Relaxed structures: Be2Si2Bi3Sb

In Be2Si2Bi3Sb, every Be atom was replaced by Mg, Zn or Cd. Each began in the structure of Be2Si2Bi3Sb, and the atoms and the lattice relaxed within its symmetry.

Be2Si2Bi3Sb (C2), relaxed in PBEsol (our DFT code):
{"group": "C2", "cell": {"a": 13.273, "b": 5.933, "c": 5.909, "beta": 116.35}, "sites": [["Be", "4c", 0.1212, 0.0128, 0.3615], ["Bi", "2b", 0, 0.7822, 0.5], ["Bi", "4c", 0.25, 0.2548, 0.7204], ["Sb", "2a", 0, 0.237, 0], ["Si", "4c", 0.1242, 0.5014, 0.8774]]}

Be2Si2Bi3Sb (C2), relaxed in PBEsol+D3(BJ) (GPAW):
{"group": "C2", "cell": {"a": 13.109, "b": 5.861, "c": 5.839, "beta": 116.36}, "sites": [["Be", "4c", 0.1214, 0.0125, 0.362], ["Bi", "2b", 0, 0.7837, 0.5], ["Bi", "4c", 0.25, 0.2547, 0.7194], ["Sb", "2a", 0, 0.236, 0], ["Si", "4c", 0.1241, 0.5015, 0.8772]]}

Be2Si2Bi3Sb (C2), relaxed in TM (VASP):
{"group": "C2", "cell": {"a": 13.239, "b": 5.923, "c": 5.896, "beta": 116.36}, "sites": [["Be", "4c", 0.121, 0.0128, 0.3604], ["Bi", "2b", 0, 0.7831, 0.5], ["Bi", "4c", 0.25, 0.754, 0.2802], ["Sb", "2a", 0, 0.2379, 0], ["Si", "4c", 0.1243, 0.5013, 0.8769]]}

Be2Si2Bi3Sb (C2), relaxed in r2SCAN50+SOC (our DFT code):
{"group": "C2", "cell": {"a": 13.161, "b": 5.886, "c": 5.873, "beta": 116.39}, "sites": [["Be", "4c", 0.1219, 0.012, 0.3641], ["Bi", "2b", 0, 0.7784, 0.5], ["Bi", "4c", 0.25, 0.7551, 0.2749], ["Sb", "2a", 0, 0.2402, 0], ["Si", "4c", 0.1242, 0.5022, 0.8772]]}

Be2Si2Bi3Sb (C2), relaxed in HSE06 (VASP):
{"group": "C2", "cell": {"a": 13.296, "b": 5.946, "c": 5.927, "beta": 116.39}, "sites": [["Be", "4c", 0.1214, 0.0125, 0.3623], ["Bi", "2b", 0, 0.7802, 0.5], ["Bi", "4c", 0.25, 0.7549, 0.2771], ["Sb", "2a", 0, 0.2387, 0], ["Si", "4c", 0.1242, 0.5018, 0.8773]]}

Mg2Si2Bi3Sb (C2), relaxed in r2SCAN (our DFT code):
{"group": "C2", "cell": {"a": 13.741, "b": 6.564, "c": 6.489, "beta": 117.84}, "sites": [["Bi", "2b", 0, 0.731, 0.5], ["Bi", "4c", 0.2486, 0.2517, 0.7702], ["Mg", "4c", 0.1198, 0.0118, 0.3578], ["Sb", "2a", 0, 0.293, 0], ["Si", "4c", 0.1246, 0.5031, 0.8765]]}

Mg2Si2Bi3Sb (C2), relaxed in r2SCAN50+SOC (our DFT code):
{"group": "C2", "cell": {"a": 13.592, "b": 6.457, "c": 6.403, "beta": 117.68}, "sites": [["Bi", "2b", 0, 0.7301, 0.5], ["Bi", "4c", 0.2491, 0.2522, 0.7723], ["Mg", "4c", 0.1208, 0.0116, 0.3609], ["Sb", "2a", 0, 0.2926, 0], ["Si", "4c", 0.1245, 0.5035, 0.8761]]}

Mg2Si2Bi3Sb (C2), relaxed in HSE06 (VASP):
{"group": "C2", "cell": {"a": 13.733, "b": 6.527, "c": 6.454, "beta": 117.72}, "sites": [["Bi", "2b", 0, 0.7305, 0.5], ["Bi", "4c", 0.2486, 0.2514, 0.7708], ["Mg", "4c", 0.1196, 0.0115, 0.3571], ["Sb", "2a", 0, 0.294, 0], ["Si", "4c", 0.1248, 0.5034, 0.8762]]}

Zn2Si2Bi3Sb (C2), relaxed in r2SCAN50+SOC (our DFT code):
{"group": "C2", "cell": {"a": 13.596, "b": 6.159, "c": 6.132, "beta": 116.57}, "sites": [["Bi", "2b", 0, 0.7512, 0.5], ["Bi", "4c", 0.2495, 0.2526, 0.7519], ["Sb", "2a", 0, 0.271, 0], ["Si", "4c", 0.1245, 0.5025, 0.8762], ["Zn", "4c", 0.1207, 0.0123, 0.3593]]}

Zn2Si2Bi3Sb (C2), relaxed in HSE06 (VASP):
{"group": "C2", "cell": {"a": 13.722, "b": 6.26, "c": 6.221, "beta": 116.62}, "sites": [["Bi", "2b", 0, 0.7519, 0.5], ["Bi", "4c", 0.2494, 0.2518, 0.7506], ["Sb", "2a", 0, 0.2709, 0], ["Si", "4c", 0.1246, 0.5026, 0.8761], ["Zn", "4c", 0.1202, 0.0128, 0.357]]}

Cd2Si2Bi3Sb (C2), relaxed in PBEsol+D3(BJ) (GPAW):
{"group": "C2", "cell": {"a": 13.556, "b": 6.372, "c": 6.345, "beta": 117.69}, "sites": [["Bi", "2b", 0, 0.7654, 0.5], ["Bi", "4c", 0.2367, 0.2244, 0.7545], ["Cd", "4c", 0.1189, 0.0014, 0.308], ["Sb", "2a", 0, 0.3165, 0], ["Si", "4c", 0.1253, 0.5119, 0.8598]]}

Cd2Si2Bi3Sb (C2), relaxed in r2SCAN (our DFT code):
{"group": "C2", "cell": {"a": 13.897, "b": 6.546, "c": 6.486, "beta": 117.39}, "sites": [["Bi", "2b", 0, 0.7357, 0.5], ["Bi", "4c", 0.2466, 0.2472, 0.7683], ["Cd", "4c", 0.1196, 0.0106, 0.3481], ["Sb", "2a", 0, 0.2968, 0], ["Si", "4c", 0.1245, 0.5045, 0.8742]]}

Cd2Si2Bi3Sb (C2), relaxed in TM (VASP) (doubtful: this method may have relaxed the cell to another structure than the given one):
{"group": "C2", "cell": {"a": 13.52, "b": 6.441, "c": 6.42, "beta": 118.01}, "sites": [["Bi", "2b", 0, 0.782, 0.5], ["Bi", "4c", 0.2284, 0.2065, 0.7486], ["Cd", "4c", 0.1162, 0.9944, 0.2695], ["Sb", "2a", 0, 0.3378, 0], ["Si", "4c", 0.127, 0.5178, 0.8497]]}

Cd2Si2Bi3Sb (C2), relaxed in r2SCAN50+SOC (our DFT code):
{"group": "C2", "cell": {"a": 13.771, "b": 6.416, "c": 6.377, "beta": 117.12}, "sites": [["Bi", "2b", 0, 0.7307, 0.5], ["Bi", "4c", 0.2487, 0.2503, 0.7725], ["Cd", "4c", 0.1202, 0.0127, 0.3564], ["Sb", "2a", 0, 0.2939, 0], ["Si", "4c", 0.1246, 0.5033, 0.8753]]}

Cd2Si2Bi3Sb (C2), relaxed in HSE06 (VASP):
{"group": "C2", "cell": {"a": 13.889, "b": 6.532, "c": 6.478, "beta": 117.33}, "sites": [["Bi", "2b", 0, 0.733, 0.5], ["Bi", "4c", 0.2473, 0.2482, 0.7706], ["Cd", "4c", 0.1197, 0.0115, 0.3504], ["Sb", "2a", 0, 0.2967, 0], ["Si", "4c", 0.1246, 0.5041, 0.8745]]}
